Relaxed structures: TiTaNb3Ru5

One point defect at a time was put into TiTaNb3Ru5: Ru vacancy (site 3 of 5); Ru vacancy (site 4 of 5). The perfect cell has 30 atoms. Its lattice was held, and the atoms relaxed.

A neutral Ru vacancy (site 3 of 5) in TiTaNb3Ru5 (Pm), 30-atom cell, relaxed in PBE:
29
Lattice="0.2374 -3.0987 -6.9345 -7.3162 3.0987 0.2364 0 9.296 0" pbc="T T T"
Ta 0.233 3.1 -6.816
Ta -6.984 0.037 -6.557
Ta -6.996 3.065 -6.558
Ru -4.935 4.667 -6.06
Ru -4.917 7.729 -6.073
Nb -2.827 0.038 -5.618
Nb -2.841 3.061 -5.62
Nb -2.74 6.198 -5.595
Ru -0.619 -1.533 -4.8
Ru -0.565 1.548 -4.816
Ru -0.589 4.64 -4.807
Nb -5.626 9.344 -3.864
Nb -5.619 3.067 -3.809
Nb -5.595 6.197 -3.739
Ru -3.294 1.553 -3.492
Ru -3.305 4.649 -3.483
Ru -3.322 7.739 -3.47
Ti -1.375 0 -2.725
Ti -1.352 3.098 -2.746
Ti -1.365 6.197 -2.734
Ru -6.707 7.754 -1.756
Ru -6.735 4.641 -1.734
Ru -6.726 10.847 -1.743
Nb -4.439 9.297 -1.462
Nb -4.413 3.129 -1.396
Nb -4.405 6.149 -1.336
Ru -2.138 1.549 -0.656
Ru -2.09 4.628 -0.674
Ru -2.118 7.757 -0.663

A neutral Ru vacancy (site 4 of 5) in TiTaNb3Ru5 (Pm), 30-atom cell, relaxed in PBE:
29
Lattice="0.2374 -3.0987 -6.9345 -7.3162 3.0987 0.2364 0 9.296 0" pbc="T T T"
Ta 0.217 -0.002 -6.929
Ta 0.208 3.099 -6.92
Ta 0.196 6.201 -6.911
Ru -5.133 1.547 -5.891
Ru -5.106 4.655 -5.931
Ru -5.127 7.746 -5.914
Nb -2.83 6.198 -5.676
Nb -2.816 0.035 -5.616
Nb -2.808 3.055 -5.574
Ru -0.585 -1.544 -4.812
Ru -0.52 1.534 -4.84
Ru -0.561 4.654 -4.822
Nb -5.593 3.069 -3.768
Nb -5.664 6.194 -3.786
Nb -5.591 9.325 -3.768
Ru -3.478 4.665 -3.376
Ru -3.469 7.729 -3.381
Ti -1.471 0.043 -2.885
Ti -1.478 3.048 -2.884
Ti -1.375 6.2 -2.857
Ru -6.562 4.644 -1.836
Ru -6.572 7.741 -1.832
Ru -6.596 10.861 -1.825
Nb -4.286 9.339 -1.16
Nb -4.273 3.072 -1.109
Nb -4.251 6.191 -1.058
Ru -1.993 1.558 -0.808
Ru -1.992 4.645 -0.808
Ru -2.009 7.742 -0.788
